Relaxed structures: MoReSn2S8

A uniaxial stress strained MoReSn2S8 along [001]. Positive strain is tensile. Indices refer to the conventional cell of the ordered crystal (Pmm2). The atoms and the rest of the lattice relaxed, so that the only stress is the imposed one.

MoReSn2S8 (Pmm2), -0.5% uniaxial strain along [001], relaxed in rev-vdW-DF2 (VASP):
{"group": "Pmm2", "cell": {"a": 3.324, "b": 11.959, "c": 6.236}, "sites": [["Mo", "1c", 0.5, 0, 0.3402], ["Re", "1d", 0.5, 0.5, 0.6561], ["S", "2g", 0, 0.1288, 0.1959], ["S", "2g", 0, 0.375, 0.8015], ["S", "2h", 0.5, 0.1312, 0.6326], ["S", "2h", 0.5, 0.368, 0.3688], ["Sn", "1a", 0, 0, 0.8408], ["Sn", "1b", 0, 0.5, 0.1652]]}

MoReSn2S8 (Pmm2), +0.5% uniaxial strain along [001], relaxed in rev-vdW-DF2 (VASP):
{"group": "Pmm2", "cell": {"a": 3.315, "b": 11.941, "c": 6.298}, "sites": [["Mo", "1c", 0.5, 0, 0.3407], ["Re", "1d", 0.5, 0.5, 0.6557], ["S", "2g", 0, 0.1287, 0.1956], ["S", "2g", 0, 0.3751, 0.8016], ["S", "2h", 0.5, 0.1313, 0.6302], ["S", "2h", 0.5, 0.368, 0.371], ["Sn", "1a", 0, 0, 0.8407], ["Sn", "1b", 0, 0.5, 0.1662]]}

MoReSn2S8 (Pmm2), +1% uniaxial strain along [001], relaxed in rev-vdW-DF2 (VASP):
{"group": "Pmm2", "cell": {"a": 3.311, "b": 11.932, "c": 6.33}, "sites": [["Mo", "1c", 0.5, 0, 0.3409], ["Re", "1d", 0.5, 0.5, 0.6555], ["S", "2g", 0, 0.1287, 0.1956], ["S", "2g", 0, 0.3752, 0.8016], ["S", "2h", 0.5, 0.1313, 0.629], ["S", "2h", 0.5, 0.3679, 0.3721], ["Sn", "1a", 0, 0, 0.8406], ["Sn", "1b", 0, 0.5, 0.1667]]}

MoReSn2S8 (Pmm2), +1% uniaxial strain along [001], other dimensions held, relaxed in rev-vdW-DF2 (VASP):
{"group": "Pmm2", "cell": {"a": 3.319, "b": 11.948, "c": 6.33}, "sites": [["Mo", "1c", 0.5, 0, 0.3413], ["Re", "1d", 0.5, 0.5, 0.6552], ["S", "2g", 0, 0.1284, 0.1962], ["S", "2g", 0, 0.3754, 0.8009], ["S", "2h", 0.5, 0.1312, 0.6294], ["S", "2h", 0.5, 0.3682, 0.3719], ["Sn", "1a", 0, 0, 0.8403], ["Sn", "1b", 0, 0.5, 0.1664]]}
